Relaxed structures: SiO2

Hydrostatic pressure was applied to SiO2. The atoms and the lattice relaxed at each pressure.

SiO2 (P41212), relaxed in LAK (VASP):
{"group": "P4_12_12", "cell": {"a": 4.936, "c": 6.836}, "sites": [["O", "8b", 0.1179, 0.2365, 0.8148], ["Si", "4a", 0.1926, 0.8074, 0.25]]}

SiO2 (P41212), at 1.5 GPa, relaxed in PBEsol (VASP):
{"group": "P4_12_12", "cell": {"a": 4.897, "c": 6.743}, "sites": [["O", "8b", 0.1311, 0.2334, 0.8075], ["Si", "4a", 0.1868, 0.8132, 0.25]]}

SiO2 (P41212), at 1.5 GPa, relaxed in LDA (Quantum ESPRESSO):
{"group": "P4_12_12", "cell": {"a": 4.792, "c": 6.564}, "sites": [["O", "8b", 0.1454, 0.2301, 0.8012], ["Si", "4a", 0.1791, 0.8209, 0.25]]}

SiO2 (P41212), at 1.5 GPa, relaxed in LAK (VASP):
{"group": "P4_12_12", "cell": {"a": 4.841, "c": 6.634}, "sites": [["O", "8b", 0.1377, 0.232, 0.8052], ["Si", "4a", 0.1822, 0.8178, 0.25]]}

SiO2 (P41212), at 3 GPa, relaxed in PBEsol (VASP):
{"group": "P4_12_12", "cell": {"a": 4.8, "c": 6.547}, "sites": [["O", "8b", 0.1499, 0.229, 0.7984], ["Si", "4a", 0.1771, 0.8229, 0.25]]}

SiO2 (P41212), at 3 GPa, relaxed in LDA (Quantum ESPRESSO):
{"group": "P4_12_12", "cell": {"a": 4.712, "c": 6.396}, "sites": [["O", "8b", 0.1606, 0.2265, 0.7938], ["Si", "4a", 0.1711, 0.8289, 0.25]]}

SiO2 (P41212), at 3 GPa, relaxed in LAK (VASP):
{"group": "P4_12_12", "cell": {"a": 4.775, "c": 6.485}, "sites": [["O", "8b", 0.1506, 0.229, 0.7988], ["Si", "4a", 0.1753, 0.8247, 0.25]]}

SiO2 (P41212), at 6 GPa, relaxed in PBEsol (VASP):
{"group": "P4_12_12", "cell": {"a": 4.681, "c": 6.301}, "sites": [["O", "8b", 0.1711, 0.224, 0.7879], ["Si", "4a", 0.1659, 0.8341, 0.25]]}

SiO2 (P41212), at 6 GPa, relaxed in LDA (Quantum ESPRESSO):
{"group": "P4_12_12", "cell": {"a": 4.612, "c": 6.188}, "sites": [["O", "8b", 0.178, 0.2225, 0.785], ["Si", "4a", 0.1618, 0.8382, 0.25]]}

SiO2 (P41212), at 6 GPa, relaxed in LAK (VASP):
{"group": "P4_12_12", "cell": {"a": 4.681, "c": 6.282}, "sites": [["O", "8b", 0.1674, 0.225, 0.7904], ["Si", "4a", 0.1661, 0.8339, 0.25]]}
